Relaxed structures from a DFT study of interstitial N in PbTiO3 (P4mm)

They can include metastable forms and reference structures, such as a clean host or a free molecule. Learned potentials proposed many of the starting structures, and made any amorphous part.

A periodic cell (NO69Pb23Ti23, charge -1), relaxed in r2SCAN:
116
Lattice="-11.5269 3.8423 0 0 -11.5269 4.4826 -3.8423 7.6846 8.9651" pbc="T T T"
Pb -0.023 -0.015 0.026
O -9.61 3.779 1.44
O -3.845 -1.925 1.626
O -9.6 0.013 1.617
O -5.747 0.001 1.629
O -11.543 1.912 1.637
O -7.669 1.919 1.647
O -3.832 1.928 1.636
O -1.923 -0.001 1.651
Ti -9.601 -1.894 2.087
Ti -5.757 -1.913 2.092
Ti -1.931 -1.927 2.09
Ti -9.608 1.942 2.052
Ti -5.749 1.918 2.095
Ti -1.911 1.932 2.083
N -9.607 5.071 3.717
O -5.738 -5.772 3.846
O -1.963 -1.969 3.844
O -9.6 -1.855 3.838
O -5.744 -1.892 3.848
O -1.896 1.923 3.846
O -9.61 2.013 3.818
O -9.608 -5.754 3.884
O -1.932 -5.729 3.853
O -5.71 1.877 3.852
Pb -7.66 -7.697 4.51
Pb -11.527 -3.804 4.528
Pb -7.678 -3.811 4.524
Pb -11.519 3.829 4.511
Pb -7.7 3.825 4.507
Pb -3.84 -7.668 4.555
Pb -3.84 -3.825 4.55
Pb -11.528 0.026 4.577
Pb -7.68 0.024 4.574
Pb -3.827 0.003 4.565
Pb -3.861 3.829 4.578
O -9.602 -3.755 5.947
O -5.759 -7.682 6.141
O -1.923 -7.665 6.144
O -7.669 -5.755 6.058
O -3.851 -5.754 6.129
O -11.539 -5.748 6.062
O -5.771 -3.83 6.142
O -1.943 -3.835 6.136
O -11.545 -1.893 6.136
O -7.666 -1.89 6.133
O -3.838 -1.93 6.143
O -9.604 0.006 6.116
O -5.733 0.001 6.13
O -3.831 1.914 6.14
O -11.512 5.763 6.098
O -7.702 5.759 6.093
O -11.531 1.881 6.211
O -7.677 1.88 6.209
O -13.476 3.834 6.22
O -5.723 3.835 6.204
O -13.481 7.683 6.165
O -9.605 3.812 6.255
Ti -9.605 -5.784 6.451
Ti -5.772 -5.755 6.576
Ti -1.935 -5.744 6.593
Ti -9.605 -1.924 6.559
Ti -5.749 -1.909 6.593
Ti -1.916 -1.915 6.629
Ti -9.606 1.922 6.646
Ti -5.759 1.921 6.615
Ti -13.434 5.752 6.596
Ti -9.608 5.757 6.612
Ti -5.785 5.758 6.586
O -9.603 -5.017 8.232
O -5.793 -5.759 8.338
O -9.607 -1.975 8.325
O -5.796 5.756 8.345
O -13.469 9.569 8.345
O -13.48 -1.888 8.356
O -5.737 -1.89 8.355
O -13.462 1.899 8.392
O -9.61 1.88 8.41
O -5.745 1.895 8.375
O -13.423 5.772 8.356
O -9.607 5.767 8.366
Pb -11.572 -3.781 9.03
Pb -7.639 -3.779 9.031
Pb -7.684 0.003 9.047
Pb -3.84 -0.001 9.048
Pb -11.53 3.841 9.05
Pb -7.691 3.84 9.023
Pb -3.845 3.843 9.017
Pb -11.52 7.694 9.026
Pb -7.679 7.695 9.028
Pb -3.843 -3.84 9.062
Pb -11.527 0.003 9.061
O -3.857 -5.752 10.615
O -7.68 -1.893 10.649
O -3.841 -1.901 10.643
O -13.466 0.009 10.643
O -9.606 -0.004 10.616
O -5.756 0.009 10.628
O -11.533 1.917 10.631
O -7.681 1.919 10.603
O -3.838 1.935 10.611
O -9.607 3.844 10.612
O -5.776 3.841 10.586
O -13.437 3.851 10.631
O -11.519 5.776 10.606
O -9.605 -3.826 10.698
O -5.746 -3.831 10.675
O -11.537 -1.899 10.658
Ti -13.464 -1.927 11.076
Ti -9.602 -1.935 11.096
Ti -5.765 -1.91 11.098
Ti -13.452 1.93 11.089
Ti -9.599 1.918 11.055
Ti -5.76 1.933 11.06
O -9.589 -1.908 12.856
O -5.781 -1.901 12.852

A periodic cell (NO69Pb23Ti23, charge +1), relaxed in r2SCAN:
116
Lattice="-11.5269 3.8423 0 0 -11.5269 4.4826 -3.8423 7.6846 8.9651" pbc="T T T"
O -9.608 3.751 1.359
O -11.546 1.909 1.644
O -3.838 -1.925 1.69
O -9.609 0.005 1.662
O -5.755 0.005 1.693
O -1.917 -0.002 1.66
O -7.674 1.916 1.658
O -3.838 1.925 1.705
Ti -9.606 -1.898 2.13
Ti -5.758 -1.914 2.129
Ti -1.919 -1.917 2.131
Ti -5.765 1.927 2.132
Ti -1.907 1.916 2.118
Ti -9.612 1.952 2.063
N -9.609 5.034 3.664
O -9.614 2.054 3.831
O -5.723 -5.762 3.899
O -1.93 -5.741 3.898
O -9.606 -1.851 3.883
O -5.754 -1.904 3.89
O -1.898 -1.89 3.896
O -5.788 1.943 3.898
O -1.878 1.889 3.875
O -9.603 -5.753 4.001
Pb -7.619 -7.748 4.494
Pb -11.563 -3.766 4.534
Pb -7.646 -3.763 4.527
Pb -3.833 -7.678 4.595
Pb -3.841 -3.841 4.586
Pb -11.524 0.013 4.579
Pb -7.691 0.004 4.576
Pb -3.848 -0.002 4.571
Pb -11.563 3.773 4.645
Pb -7.663 3.765 4.644
Pb -3.862 3.834 4.571
O -9.604 -3.771 5.956
O -11.519 -5.773 6.105
O -7.688 -5.776 6.107
O -7.672 -1.896 6.147
O -11.5 5.758 6.147
O -7.714 5.752 6.135
O -13.457 7.671 6.143
O -5.762 -7.685 6.153
O -1.909 -7.675 6.179
Ti -9.6 -5.793 6.243
O -3.843 -5.754 6.177
O -5.77 -3.836 6.166
O -1.924 -3.833 6.167
O -11.54 -1.896 6.15
O -3.843 -1.911 6.166
O -9.608 0.016 6.152
O -5.76 0.005 6.157
O -11.531 1.93 6.168
O -7.686 1.926 6.169
O -3.831 1.918 6.164
O -13.443 3.833 6.164
O -5.767 3.828 6.156
O -9.604 3.828 6.269
Ti -5.769 -5.763 6.606
Ti -1.923 -5.754 6.622
Ti -9.607 -1.935 6.577
Ti -5.762 -1.915 6.614
Ti -1.938 -1.933 6.639
Ti -5.744 1.902 6.627
Ti -13.434 5.752 6.61
Ti -5.792 5.756 6.598
Ti -9.611 1.914 6.662
Ti -9.61 5.761 6.694
O -9.597 -5.212 8.178
O -9.604 -1.987 8.339
O -5.795 -5.777 8.365
O -13.441 -1.914 8.389
O -5.763 -1.926 8.378
O -13.461 1.905 8.395
O -9.618 1.879 8.419
O -5.76 1.899 8.383
O -5.799 5.734 8.354
O -13.437 5.751 8.368
O -13.467 9.507 8.35
O -9.604 5.763 8.45
Pb -3.9 7.617 8.974
Pb -11.601 -3.765 9.092
Pb -7.61 -3.751 9.101
Pb -3.827 -3.832 9.091
Pb -11.526 0.013 9.095
Pb -7.691 0.004 9.075
Pb -3.835 -0.007 9.094
Pb -11.537 3.824 9.101
Pb -7.687 3.838 9.079
Pb -3.846 3.828 9.053
Pb -11.53 7.679 9.067
Pb -7.691 7.695 9.08
O -3.864 -5.774 10.636
O -7.681 1.909 10.646
O -3.843 1.919 10.65
O -9.599 -3.848 10.706
O -5.76 -3.836 10.67
O -11.533 -1.925 10.658
O -7.678 -1.913 10.655
O -3.83 -1.92 10.7
O -13.458 0.008 10.703
O -9.608 -0.014 10.658
O -5.759 0.001 10.662
O -11.541 1.91 10.7
O -13.446 3.829 10.695
O -9.608 3.835 10.663
O -5.773 3.842 10.651
O -11.528 5.761 10.654
Ti -13.471 -1.933 11.09
Ti -9.599 -1.942 11.115
Ti -5.755 -1.903 11.13
Ti -9.595 1.915 11.108
Ti -5.765 1.931 11.104
Ti -13.446 1.924 11.183
O -9.586 -1.932 12.873
O -5.792 -1.907 12.882

A periodic cell (NO69Pb23Ti23, charge +3), relaxed in r2SCAN:
116
Lattice="-11.5269 3.8423 0 0 -11.5269 4.4826 -3.8423 7.6846 8.9651" pbc="T T T"
O -9.618 3.878 1.499
O -1.976 0.011 1.621
O -7.698 1.944 1.629
O -11.556 1.954 1.619
O -3.865 -1.924 1.678
O -9.62 0.021 1.658
O -5.775 0.018 1.693
O -3.91 1.98 1.655
Ti -9.609 -1.892 2.109
Ti -5.769 -1.91 2.112
Ti -1.948 -1.907 2.112
Ti -5.806 1.936 2.128
Ti -2.029 1.939 2.073
Ti -9.625 1.966 2.06
O -1.95 1.918 3.827
O -9.617 1.98 3.82
O -5.814 -5.755 3.913
O -1.927 -5.741 3.863
O -9.576 -1.893 3.873
O -5.801 -1.943 3.887
O -1.919 -1.902 3.876
O -5.793 1.932 3.891
O -9.553 -5.749 3.955
Pb -7.627 -7.869 4.416
Pb -11.7 -3.615 4.408
Pb -7.609 -3.636 4.421
Pb -3.869 -7.664 4.533
Pb -3.806 -3.816 4.56
Pb -7.7 0.014 4.583
Pb -3.842 -0.002 4.588
Pb -11.51 0.063 4.569
Pb -11.564 3.802 4.584
Pb -3.822 3.819 4.6
Pb -7.586 3.653 4.686
Ti -9.895 -5.755 5.835
O -11.65 -5.754 6.002
O -9.607 -3.859 6.004
O -1.939 -7.652 6.118
O -11.523 -1.926 6.119
O -7.677 -1.919 6.125
O -5.845 -7.621 6.153
O -3.797 -5.739 6.174
O -5.839 -3.89 6.161
O -1.896 -3.835 6.175
O -3.85 -1.961 6.171
O -9.617 0.004 6.161
O -5.747 -0.02 6.196
O -11.528 1.945 6.157
O -7.67 1.883 6.228
O -3.827 1.903 6.198
O -13.448 3.828 6.151
O -9.581 3.842 6.16
O -5.751 3.804 6.205
O -11.496 5.746 6.153
O -7.683 5.754 6.196
O -13.423 7.665 6.153
Ti -1.876 -5.75 6.638
Ti -9.598 -1.946 6.571
Ti -5.761 -1.936 6.621
Ti -1.931 -1.93 6.646
Ti -9.621 1.915 6.644
Ti -13.426 5.743 6.627
Ti -5.798 5.737 6.592
O -7.84 -5.765 6.663
Ti -5.597 -5.756 6.654
Ti -5.723 1.872 6.683
Ti -9.591 5.747 6.672
O -9.571 -5.774 7.923
N -8.294 -5.774 7.881
O -9.605 -1.969 8.329
O -5.609 -5.761 8.405
O -13.411 -1.945 8.398
O -5.766 -1.946 8.384
O -13.451 1.919 8.404
O -9.633 1.91 8.397
O -5.743 1.886 8.441
O -13.435 5.749 8.386
O -9.61 5.756 8.432
O -5.781 5.763 8.364
O -13.42 9.594 8.358
Pb -4.038 7.486 8.88
Pb -3.844 3.812 9.048
Pb -11.553 7.652 9.046
Pb -7.744 7.685 9.04
Pb -3.825 -3.852 9.094
Pb -11.553 -3.829 9.063
Pb -11.516 0.001 9.054
Pb -7.708 0.032 9.068
Pb -3.835 -0.002 9.078
Pb -11.533 3.836 9.063
Pb -7.713 3.845 9.063
Pb -7.568 -3.679 9.154
O -9.583 -3.862 10.631
O -11.525 -1.94 10.618
O -5.774 3.857 10.632
O -11.537 5.765 10.646
O -3.839 -5.77 10.683
O -5.749 -3.825 10.69
O -7.682 -1.891 10.671
O -3.82 -1.917 10.709
O -13.433 0.011 10.675
O -9.63 -0.004 10.654
O -5.756 0.013 10.667
O -11.55 1.919 10.662
O -7.708 1.921 10.655
O -3.846 1.923 10.655
O -13.444 3.831 10.672
O -9.628 3.84 10.662
Ti -13.458 -1.933 11.078
Ti -9.621 -1.935 11.073
Ti -5.748 -1.877 11.134
Ti -13.439 1.928 11.089
Ti -9.628 1.927 11.119
Ti -5.787 1.954 11.053
O -9.665 -1.896 12.842
O -5.827 -1.87 12.883

A periodic cell (NO69Pb23Ti23, charge -2, atomic moments summing to 0.8 μB), relaxed in r2SCAN:
116
Lattice="-11.5269 3.8423 0 0 -11.5269 4.4826 -3.8423 7.6846 8.9651" pbc="T T T"
O -3.837 -1.91 1.702
O -9.597 0.006 1.664
O -5.781 -0.005 1.69
O -1.893 0.017 1.707
O -11.521 1.915 1.678
O -7.689 1.93 1.691
O -3.875 1.91 1.662
O -9.629 3.86 1.698
Ti -9.589 -1.906 2.112
Ti -5.761 -1.919 2.14
Ti -1.908 -1.906 2.136
Ti -9.6 1.934 2.134
Ti -5.732 1.916 2.144
Ti -1.749 1.915 2.25
N -11.527 5.707 3.102
O -9.501 -5.753 3.785
O -5.778 -5.756 3.864
O -1.941 -5.749 3.872
O -9.578 -1.911 3.872
O -5.782 -1.937 3.893
O -1.909 -1.936 3.895
O -9.609 1.907 3.894
O -5.699 1.901 3.912
O -2.3 1.928 4.019
O -9.227 5.75 4.011
Pb -11.524 -3.796 4.453
Pb -3.822 -7.744 4.622
Pb -7.705 -7.636 4.617
Pb -7.711 -3.907 4.615
Pb -3.849 -3.862 4.606
Pb -11.534 -0.006 4.62
Pb -7.678 -0.02 4.611
Pb -3.831 0.047 4.564
Pb -11.524 3.789 4.606
Pb -3.84 3.775 4.56
Pb -7.687 3.879 4.568
O -11.531 -5.758 5.553
O -7.651 -5.765 6.136
O -11.526 5.755 6.138
O -5.765 -7.692 6.187
O -1.886 -7.714 6.197
O -3.838 -5.787 6.177
O -9.646 -3.873 6.198
O -5.748 -3.85 6.181
O -1.94 -3.864 6.171
O -7.691 -1.952 6.189
O -11.53 -1.917 6.156
O -3.844 -1.949 6.199
O -9.585 -0.024 6.166
O -5.777 -0.014 6.196
O -7.685 1.888 6.195
O -3.869 1.905 6.236
O -13.456 3.813 6.205
O -9.594 3.819 6.196
O -5.765 3.834 6.213
O -7.661 5.756 6.229
O -13.462 7.69 6.18
O -11.529 1.834 6.28
Ti -5.796 -5.775 6.625
Ti -1.93 -5.791 6.628
Ti -9.611 -1.949 6.626
Ti -5.753 -1.925 6.633
Ti -9.595 1.908 6.645
Ti -5.778 1.922 6.649
Ti -5.757 5.748 6.645
Ti -13.452 5.759 6.589
Ti -9.593 5.766 6.59
Ti -9.779 -5.776 6.733
Ti -1.935 -1.939 6.659
O -5.83 -5.768 8.392
O -13.452 -1.931 8.386
O -9.626 -1.922 8.382
O -5.743 -1.915 8.392
O -13.478 1.903 8.419
O -9.57 1.908 8.402
O -5.785 1.927 8.411
O -13.424 5.775 8.352
O -9.627 5.764 8.351
O -5.766 5.754 8.408
O -13.437 9.599 8.382
Pb -3.841 7.641 8.937
Pb -7.701 -3.918 9.019
Pb -11.51 3.872 9.033
Pb -3.862 -3.873 9.078
Pb -11.531 -3.839 9.068
Pb -11.518 -0.017 9.062
Pb -7.689 -0.003 9.054
Pb -3.848 0.011 9.054
Pb -7.681 3.878 9.059
Pb -3.833 3.851 9.064
Pb -11.508 7.714 9.057
Pb -7.652 7.745 9.094
O -5.762 -3.856 10.648
O -7.702 -1.897 10.609
O -3.846 -1.909 10.637
O -13.455 -0.003 10.614
O -9.595 0.01 10.633
O -5.763 0.018 10.62
O -11.507 1.926 10.569
O -7.686 1.939 10.631
O -3.837 1.933 10.639
O -13.439 3.864 10.598
O -9.607 3.854 10.623
O -5.762 3.854 10.636
O -11.521 5.766 10.617
O -3.841 -5.746 10.687
O -9.596 -3.835 10.657
O -11.524 -1.87 10.712
Ti -5.799 -1.929 11.032
Ti -13.432 1.927 11.01
Ti -13.443 -1.924 11.103
Ti -9.601 -1.919 11.1
Ti -9.604 1.925 11.072
Ti -5.773 1.935 11.077
O -5.877 -1.926 12.773
O -9.575 -1.927 12.859

A periodic cell (NO69Pb23Ti23, atomic moments summing to 0.8 μB), relaxed in r2SCAN:
116
Lattice="-11.5269 3.8423 0 0 -11.5269 4.4826 -3.8423 7.6846 8.9651" pbc="T T T"
O -9.608 3.772 1.407
O -9.604 0.016 1.629
O -11.545 1.916 1.642
O -3.841 -1.922 1.655
O -5.752 0.007 1.659
O -1.919 0.003 1.658
O -7.671 1.922 1.651
O -3.834 1.931 1.665
Ti -9.604 -1.891 2.102
Ti -5.757 -1.912 2.104
Ti -1.925 -1.919 2.107
Ti -9.61 1.948 2.062
Ti -5.757 1.926 2.109
Ti -1.912 1.929 2.101
N -9.608 5.101 3.686
O -9.608 2.017 3.827
O -9.608 -5.755 3.916
O -5.732 -5.765 3.865
O -1.93 -5.735 3.868
O -9.603 -1.851 3.852
O -5.75 -1.899 3.863
O -1.93 -1.926 3.868
O -5.753 1.915 3.872
O -1.898 1.916 3.859
Pb -7.646 -7.722 4.498
Pb -11.55 -3.779 4.515
Pb -7.658 -3.784 4.513
Pb -3.84 -7.671 4.568
Pb -3.841 -3.833 4.564
Pb -11.524 0.014 4.572
Pb -7.687 0.009 4.569
Pb -3.841 0.004 4.566
Pb -11.559 3.785 4.589
Pb -7.662 3.776 4.584
Pb -3.859 3.835 4.568
O -9.603 -3.755 5.928
O -5.762 -7.68 6.143
O -11.526 -5.755 6.072
O -7.681 -5.759 6.064
O -3.848 -5.753 6.145
O -5.77 -3.831 6.143
O -11.542 -1.895 6.136
O -7.67 -1.896 6.134
O -9.606 0.01 6.13
O -5.747 0.004 6.142
O -3.83 1.918 6.148
O -11.508 5.763 6.128
O -7.707 5.759 6.118
O -13.469 7.682 6.15
O -1.916 -7.668 6.152
O -1.933 -3.832 6.15
O -3.841 -1.919 6.152
O -11.532 1.907 6.186
O -7.678 1.904 6.182
O -13.461 3.835 6.188
O -5.747 3.833 6.174
Ti -9.607 -5.771 6.319
O -9.603 3.819 6.263
Ti -5.77 -5.756 6.584
Ti -1.928 -5.748 6.599
Ti -9.606 -1.925 6.566
Ti -5.758 -1.91 6.598
Ti -1.931 -1.924 6.629
Ti -9.605 1.917 6.65
Ti -5.747 1.912 6.619
Ti -13.432 5.759 6.603
Ti -5.788 5.759 6.591
Ti -9.608 5.756 6.653
O -9.597 -5.084 8.159
O -5.789 -5.76 8.342
O -9.605 -1.979 8.327
O -5.793 5.751 8.348
O -13.468 9.557 8.342
O -13.458 -1.906 8.364
O -5.755 -1.912 8.361
O -13.461 1.906 8.388
O -9.611 1.879 8.41
O -5.753 1.902 8.376
O -13.432 5.764 8.362
O -9.603 5.769 8.409
Pb -7.688 3.84 9.047
Pb -3.844 3.841 9.03
Pb -3.879 7.646 8.981
Pb -11.522 7.692 9.04
Pb -11.594 -3.764 9.062
Pb -7.612 -3.756 9.067
Pb -3.836 -3.836 9.066
Pb -11.527 0.009 9.069
Pb -7.687 0.006 9.055
Pb -3.838 0.001 9.062
Pb -11.531 3.837 9.068
Pb -7.686 7.697 9.052
O -3.86 -5.76 10.62
O -7.679 -1.903 10.647
O -9.606 -0.009 10.629
O -5.757 0.006 10.639
O -7.679 1.917 10.618
O -3.841 1.932 10.621
O -9.607 3.842 10.632
O -5.773 3.845 10.616
O -11.524 5.773 10.623
O -9.602 -3.84 10.688
O -5.751 -3.832 10.666
O -11.536 -1.911 10.652
O -3.838 -1.908 10.658
O -13.462 0.009 10.659
O -11.535 1.916 10.655
O -13.442 3.847 10.654
Ti -13.47 -1.924 11.077
Ti -9.602 -1.937 11.097
Ti -5.759 -1.904 11.108
Ti -13.451 1.929 11.111
Ti -9.597 1.917 11.074
Ti -5.762 1.933 11.074
O -9.587 -1.919 12.855
O -5.784 -1.903 12.861

A periodic cell (NO69Pb23Ti23, charge +2, atomic moments summing to 0.8 μB), relaxed in r2SCAN:
116
Lattice="-11.5269 3.8423 0 0 -11.5269 4.4826 -3.8423 7.6846 8.9651" pbc="T T T"
O -9.642 3.841 1.478
O -1.959 0.001 1.633
O -11.555 1.927 1.624
O -7.692 1.937 1.642
O -3.857 -1.924 1.678
O -9.611 0.017 1.65
O -5.77 0.01 1.681
O -3.892 1.954 1.652
Ti -9.603 -1.89 2.118
Ti -5.765 -1.91 2.12
Ti -1.94 -1.916 2.116
Ti -5.79 1.928 2.126
Ti -2.013 1.934 2.078
Ti -9.626 1.953 2.058
O -1.935 1.914 3.833
O -9.621 1.975 3.819
O -5.813 -5.758 3.936
O -1.927 -5.737 3.874
O -9.58 -1.875 3.88
O -5.789 -1.923 3.891
O -1.917 -1.908 3.876
O -5.766 1.909 3.886
O -9.547 -5.748 3.992
Pb -11.674 -3.633 4.437
Pb -7.633 -7.848 4.463
Pb -7.623 -3.653 4.478
Pb -3.866 -7.661 4.55
Pb -3.816 -3.81 4.569
Pb -7.688 0.029 4.595
Pb -3.836 0.012 4.582
Pb -11.515 0.064 4.567
Pb -7.602 3.687 4.638
Pb -11.537 3.822 4.572
Pb -3.82 3.826 4.601
Ti -9.86 -5.757 5.937
O -11.636 -5.753 6.021
O -9.63 -3.819 5.983
O -1.939 -7.656 6.136
O -11.536 -1.907 6.128
O -7.675 -1.906 6.143
O -13.437 3.839 6.15
O -11.492 5.752 6.142
O -13.425 7.667 6.149
O -5.809 -7.645 6.159
O -3.812 -5.74 6.162
O -5.804 -3.859 6.164
O -1.91 -3.829 6.169
O -3.839 -1.935 6.164
O -9.623 0.008 6.155
O -5.739 -0.007 6.178
O -11.522 1.942 6.156
O -3.823 1.906 6.194
O -9.579 3.844 6.157
O -5.74 3.814 6.203
O -7.679 5.762 6.199
O -7.671 1.869 6.253
O -7.812 -5.761 6.58
Ti -5.646 -5.748 6.64
Ti -1.895 -5.743 6.634
Ti -9.608 -1.93 6.569
Ti -5.745 -1.913 6.626
Ti -1.917 -1.916 6.633
Ti -9.61 1.92 6.646
Ti -13.423 5.749 6.622
Ti -5.791 5.744 6.599
Ti -5.734 1.893 6.675
Ti -9.584 5.748 6.665
O -9.611 -5.77 7.921
N -8.264 -5.758 7.892
O -9.611 -1.96 8.329
O -5.617 -5.747 8.39
O -13.426 -1.921 8.395
O -5.737 -1.905 8.386
O -13.439 1.931 8.392
O -9.634 1.918 8.401
O -5.744 1.892 8.435
O -13.421 5.749 8.381
O -9.606 5.75 8.423
O -5.775 5.751 8.368
O -13.421 9.575 8.353
Pb -4.01 7.504 8.902
Pb -3.845 3.808 9.045
Pb -11.542 7.651 9.047
Pb -7.733 7.673 9.047
Pb -11.524 -3.834 9.055
Pb -3.82 -3.834 9.1
Pb -7.583 -3.696 9.121
Pb -11.518 0.008 9.068
Pb -7.699 0.03 9.085
Pb -3.834 -0.009 9.084
Pb -11.535 3.831 9.078
Pb -7.708 3.836 9.074
O -9.584 -3.857 10.636
O -11.522 -1.933 10.622
O -5.778 3.849 10.631
O -3.834 -5.765 10.67
O -5.733 -3.822 10.705
O -7.684 -1.863 10.72
O -3.814 -1.904 10.722
O -13.433 0.018 10.692
O -9.636 0 10.666
O -5.746 0.014 10.669
O -11.545 1.927 10.68
O -7.705 1.913 10.668
O -3.839 1.926 10.657
O -13.439 3.838 10.689
O -9.619 3.839 10.676
O -11.529 5.767 10.651
Ti -13.445 -1.937 11.075
Ti -9.61 -1.932 11.092
Ti -5.756 -1.888 11.148
Ti -13.439 1.933 11.136
Ti -9.625 1.926 11.138
Ti -5.778 1.947 11.07
O -9.66 -1.912 12.858
O -5.811 -1.885 12.897

A periodic cell (NO36Pb12Ti12, charge -1), relaxed in r2SCAN:
61
Lattice="7.6846 -3.8423 4.4826 3.8423 7.6846 -4.4826 -3.8423 7.6846 4.4826" pbc="T T T"
O 3.846 5.788 -2.807
Ti 5.778 5.764 -2.344
Ti 1.943 9.58 -2.219
N 3.855 9.545 -1.788
O 1.969 1.925 -0.616
O 1.95 5.731 -0.572
O 5.767 5.751 -0.585
O 1.63 9.586 -0.438
Pb 0.023 3.917 0.031
Pb 3.841 3.782 0.137
Pb 7.715 3.855 0.106
Pb 3.859 7.612 0.082
Pb 7.73 7.634 0.119
Pb 0.013 7.696 0.118
Pb 0 11.475 0.086
Pb 3.837 11.545 0.06
O -0.008 1.887 1.244
O 3.845 9.59 1.573
O 1.93 0.008 1.701
O 5.799 0.001 1.66
O 3.901 1.898 1.678
O 7.707 1.906 1.694
O 1.916 3.791 1.727
O 5.779 3.817 1.713
O 9.605 3.837 1.705
O 0.02 5.704 1.702
O 3.845 5.687 1.745
O 7.658 5.732 1.709
O 1.92 7.644 1.703
O 5.755 7.652 1.71
O -0.001 9.591 1.709
O 1.915 11.533 1.684
Ti 9.627 1.914 2.146
Ti 1.935 9.598 2.078
Ti 5.765 9.59 2.059
Ti 5.773 1.908 2.156
Ti 1.943 5.736 2.173
Ti 5.786 5.741 2.171
Ti 1.92 1.891 2.279
O 5.736 -1.964 3.83
O 1.987 9.598 3.842
O 5.711 9.639 3.828
O 5.749 1.868 3.924
O -1.881 5.762 3.93
O 1.931 5.752 3.931
O 5.835 5.755 3.937
O 2.241 1.888 4.052
Pb 7.675 11.404 4.471
Pb 3.871 3.795 4.577
Pb -0.015 7.724 4.591
Pb 3.854 7.699 4.576
O 1.942 3.833 6.126
O 5.79 -0.045 6.23
O 3.881 1.891 6.242
O 5.782 3.811 6.205
O -0.001 5.786 6.17
O 3.862 5.756 6.163
O 5.769 7.691 6.164
Ti 5.793 1.893 6.647
Ti 1.93 5.752 6.569
Ti 5.768 5.753 6.605

A periodic cell (NO36Pb12Ti12, charge -1), relaxed in r2SCAN:
61
Lattice="7.6846 -3.8423 4.4826 3.8423 7.6846 -4.4826 -3.8423 7.6846 4.4826" pbc="T T T"
O 3.808 5.756 -2.855
Ti 5.697 5.765 -2.385
N 1.515 5.703 -0.903
O 1.906 1.99 -0.699
O 5.686 5.794 -0.619
O 1.915 9.513 -0.631
Pb -0.008 0.051 0.027
Pb 3.806 3.76 0.035
Pb 7.632 3.922 -0.019
Pb 0.013 7.601 0.014
Pb 0.024 11.464 0.03
O 2.429 5.773 0.128
Pb 3.864 7.717 0.099
Pb 7.681 7.658 0.087
Pb 3.818 11.525 0.09
O 7.608 1.915 1.406
O 9.571 3.892 1.478
O 1.903 -0.014 1.632
O 5.754 -0.018 1.591
O 5.741 3.85 1.63
O 7.678 5.753 1.613
O -0.002 1.862 1.692
O 3.819 1.882 1.673
O -0.001 5.723 1.652
O 5.781 7.672 1.701
O 0.004 9.637 1.669
O 3.839 9.598 1.739
O 1.904 11.528 1.665
Ti 9.516 1.905 1.792
O 1.909 3.781 1.768
O 1.886 7.701 1.839
Ti 5.749 1.906 2.011
Ti 9.611 5.74 2.086
O 3.874 5.784 2.053
Ti 5.767 9.595 2.125
Ti 1.896 1.903 2.157
Ti 1.927 5.732 2.163
Ti 5.761 5.731 2.179
Ti 1.886 9.586 2.157
O 5.771 -1.915 3.786
O 5.862 1.895 3.777
O 1.921 1.864 3.923
O -1.894 5.748 3.877
O 5.904 5.679 3.932
O 1.824 9.638 3.914
O 5.814 9.62 3.885
O 1.81 5.71 3.974
Pb 3.776 7.599 4.434
Pb 7.682 0.027 4.466
Pb 3.836 3.802 4.54
Pb -0.042 7.644 4.527
O 5.721 7.619 5.924
O 3.826 5.723 6.047
O 3.852 1.907 6.12
O 1.916 3.81 6.123
O 5.758 3.81 6.14
O -0.035 5.741 6.144
O 5.737 -0.015 6.154
Ti 1.903 5.757 6.509
Ti 5.765 5.756 6.495
Ti 5.776 1.9 6.601

A periodic cell (NO36Pb12Ti12, charge +3), relaxed in HSE06:
61
Lattice="7.6846 -3.8423 4.4826 3.8423 7.6846 -4.4826 -3.8423 7.6846 4.4826" pbc="T T T"
O 3.839 5.759 -2.847
Ti 5.758 5.805 -2.423
O 5.723 5.784 -0.691
O 1.995 5.81 -0.605
O 1.922 9.566 -0.609
O 1.987 1.952 -0.476
Pb 3.9 4.061 -0.024
Pb 7.633 3.832 0.094
Pb 0.015 11.475 0.147
Pb 0.001 7.711 0.184
Pb 3.779 7.692 0.171
Pb 3.804 11.507 0.163
Pb 7.71 7.512 0.257
Ti 1.618 1.916 1.387
O 1.914 0.033 1.518
O 1.904 3.824 1.546
O -0.121 1.909 1.554
O 5.679 0.055 1.711
O 7.71 1.909 1.745
O 5.675 3.803 1.691
O 9.586 3.831 1.658
O -0.025 5.761 1.687
O 3.83 5.764 1.66
O 1.911 7.68 1.719
O 3.851 9.597 1.737
O 1.917 11.52 1.689
O 7.62 5.697 1.756
O 5.755 7.675 1.753
O -0.023 9.612 1.764
Ti 9.641 1.941 2.148
Ti 1.9 5.712 2.105
O 3.669 1.937 2.233
Ti 5.906 1.946 2.175
Ti 9.518 5.718 2.16
Ti 5.698 5.753 2.213
Ti 1.931 9.603 2.21
Ti 5.743 9.58 2.242
Ti -1.893 9.651 2.213
N 3.216 1.942 3.418
O 1.966 1.932 3.46
O 1.882 5.735 3.839
O 5.63 -1.916 3.9
O 5.889 1.956 3.903
O -1.88 5.717 3.909
O 5.693 5.758 3.935
O 1.905 9.612 3.928
O 5.724 9.592 3.972
Pb 0.092 7.482 4.449
Pb 7.504 11.334 4.446
Pb 7.516 0.212 4.496
Pb 3.839 7.675 4.641
Pb 3.92 4.004 4.801
O -0.006 5.757 6.104
O 5.724 -0.019 6.187
O 1.917 3.838 6.247
O 5.772 7.674 6.238
O 3.821 1.933 6.297
O 5.752 3.887 6.286
O 3.834 5.823 6.295
Ti 5.722 1.903 6.669
Ti 1.871 5.773 6.669
